Relaxed structures: VNbSe4

Biaxial strain was applied to VNbSe4 in the (001) plane. Positive strain is tensile. Indices refer to the conventional cell of the ordered crystal (Cmmm). On the tetragonal axes of the simpler crystal in which V and Nb aren't told apart, (001) is of the type {001}. The atoms and the rest of the lattice relaxed, so that the only stress is the imposed one.

VNbSe4 (Cmmm), -2% biaxial strain in the (001) plane, spin-polarized, relaxed in PBEsol (VASP):
{"group": "Cmmm", "cell": {"a": 8.496, "b": 8.559, "c": 3.414}, "sites": [["Nb", "2c", 0, 0.5, 0.5], ["Se", "4h", 0.1999, 0, 0.5], ["Se", "4i", 0, 0.2845, 0], ["V", "2a", 0, 0, 0]]}

VNbSe4 (Cmmm), -1% biaxial strain in the (001) plane, spin-polarized, relaxed in PBEsol (VASP):
{"group": "Cmmm", "cell": {"a": 8.583, "b": 8.646, "c": 3.383}, "sites": [["Nb", "2c", 0, 0.5, 0.5], ["Se", "4h", 0.2004, 0, 0.5], ["Se", "4i", 0, 0.2843, 0], ["V", "2a", 0, 0, 0]]}

VNbSe4 (Cmmm), +1% biaxial strain in the (001) plane, spin-polarized, relaxed in PBEsol (VASP):
{"group": "Cmmm", "cell": {"a": 8.757, "b": 8.821, "c": 3.331}, "sites": [["Nb", "2c", 0, 0.5, 0.5], ["Se", "4h", 0.2009, 0, 0.5], ["Se", "4i", 0, 0.2844, 0], ["V", "2a", 0, 0, 0]]}

VNbSe4 (Cmmm), +2% biaxial strain in the (001) plane, spin-polarized, relaxed in PBEsol (VASP):
{"group": "Cmmm", "cell": {"a": 8.843, "b": 8.908, "c": 3.307}, "sites": [["Nb", "2c", 0, 0.5, 0.5], ["Se", "4h", 0.201, 0, 0.5], ["Se", "4i", 0, 0.2846, 0], ["V", "2a", 0, 0, 0]]}

VNbSe4 (Cmmm), +2% biaxial strain in the (001) plane, other dimensions held, spin-polarized, relaxed in PBEsol (VASP):
{"group": "Cmmm", "cell": {"a": 8.843, "b": 8.908, "c": 3.356}, "sites": [["Nb", "2c", 0, 0.5, 0.5], ["Se", "4h", 0.2, 0, 0.5], ["Se", "4i", 0, 0.2862, 0], ["V", "2a", 0, 0, 0]]}
